Relaxed structures: IrCo4Al5

One point defect at a time was put into IrCo4Al5: Al vacancy (next to 4 Co and 4 Ir); Co-on-Al antisite (next to 6 Al, 6 Co and 2 Ir); Al vacancy (next to 6 Al and 8 Co). The perfect cell has 40 atoms. Its lattice was held, and the atoms relaxed.

IrCo4Al5 (Cmmm), relaxed in PBEsol:
{"group": "Cmmm", "cell": {"a": 4.049, "b": 20.168, "c": 2.878}, "sites": [["Al", "2a", 0, 0, 0], ["Al", "4i", 0, 0.2003, 0], ["Al", "4i", 0, 0.395, 0], ["Co", "4j", 0, 0.1018, 0.5], ["Co", "4j", 0, 0.2984, 0.5], ["Ir", "2c", 0, 0.5, 0.5]]}

A neutral Al vacancy (next to 4 Co and 4 Ir) in IrCo4Al5 (Cmmm), 40-atom cell, relaxed in PBEsol:
{"group": "C2/m", "cell": {"a": 7.038, "b": 20.168, "c": 7.038, "beta": 109.75}, "sites": [["Al", "2d", 0, 0.5, 0.5], ["Al", "4g", 0, 0.1996, 0], ["Al", "4g", 0, 0.3964, 0], ["Al", "4h", 0, 0.1036, 0.5], ["Al", "4h", 0, 0.2996, 0.5], ["Al", "4i", 0.2463, 0.5, 0.2537], ["Al", "8j", 0.2463, 0.1035, 0.2462], ["Al", "8j", 0.2489, 0.1995, 0.7511], ["Co", "8j", 0.1233, 0.3974, 0.3767], ["Co", "8j", 0.1242, 0.2983, 0.8745], ["Co", "8j", 0.1254, 0.1011, 0.8746], ["Co", "8j", 0.1259, 0.2016, 0.3754], ["Ir", "4i", 0.1212, 0, 0.3672], ["Ir", "4i", 0.1328, 0.5, 0.8788]]}

A neutral Co-on-Al antisite (next to 6 Al, 6 Co and 2 Ir) in IrCo4Al5 (Cmmm), 40-atom cell, spin-polarized, relaxed in PBEsol:
40
Lattice="-4.049 0 5.7563 4.049 0 5.7563 -2.0245 10.084 -2.8782" pbc="T T T"
Co -2.024 8.031 -1.441
Al -0.027 4.013 0
Al -2.024 6.046 0
Al 0.001 7.974 0.005
Al -2.024 10.083 0
Co -0.009 2.049 1.437
Co -2.025 4.061 1.441
Co 0 6.017 1.437
Co -2.025 8.031 1.441
Ir -4.049 10.08 1.443
Al -2.025 2.113 2.861
Al 2.025 2.113 2.895
Al 0 4.038 2.878
Al -2.025 6.041 2.88
Al -4.049 7.968 2.878
Al 0 7.972 2.878
Ir 2.025 0.009 4.321
Co 0.009 2.049 4.32
Co -2.025 4.065 4.323
Co 2.025 4.061 4.315
Co -4.049 6.019 4.322
Co 0 6.017 4.319
Co -2.025 8.029 4.315
Ir -4.049 10.08 4.314
Al 0.011 0.024 5.757
Al 4.038 0.024 5.756
Al -2.024 2.115 5.756
Co 2.024 2.15 5.756
Al 0.027 4.013 5.756
Al -2.024 6.039 5.756
Al -0.001 7.974 5.751
Al -2.024 10.081 5.756
Ir 2.024 0.009 7.192
Co 0.008 2.049 7.194
Co -2.024 4.065 7.19
Co 0 6.019 7.191
Co -2.024 8.029 7.197
Al 0 4.04 8.634
Al -2.024 6.041 8.633
Co -0.008 2.049 10.075

A neutral Al vacancy (next to 6 Al and 8 Co) in IrCo4Al5 (Cmmm), 40-atom cell, relaxed in PBEsol:
39
Lattice="-4.049 0 5.7563 4.049 0 5.7563 -2.0245 10.084 -2.8782" pbc="T T T"
Co -2.018 8.031 -1.435
Al 0 0.004 0
Al 0 4.037 0
Al -2.052 6.014 0.001
Al 0 7.967 0
Co 0 2.045 1.425
Co -2.031 4.07 1.439
Co 0 6.024 1.43
Co -2.018 8.034 1.439
Ir -4.054 10.078 1.439
Ir 0.005 10.081 1.442
Al 0.001 0.026 2.889
Al -2.024 2.125 2.878
Al 2.024 2.124 2.878
Al 0 4.036 2.884
Al -2.024 6.034 2.878
Al 2.024 6.034 2.878
Al -4.049 7.95 2.863
Al 0 7.95 2.894
Co 0 2.069 4.314
Co -2.018 4.07 4.318
Co 2.018 4.07 4.318
Co -4.049 6.024 4.326
Co 0 5.993 4.323
Co -2.031 8.034 4.318
Ir -4.054 10.081 4.314
Ir 0.005 10.078 4.317
Al 0 0.023 5.756
Al -1.979 2.15 5.756
Al 1.979 2.15 5.757
Al -1.997 6.014 5.756
Al 0 7.953 5.756
Co 0 2.069 7.199
Co -2.018 4.07 7.195
Co 0 5.993 7.19
Co -2.031 8.031 7.191
Al -0.001 0.026 8.624
Al 0 4.036 8.629
Co 0 2.045 10.087
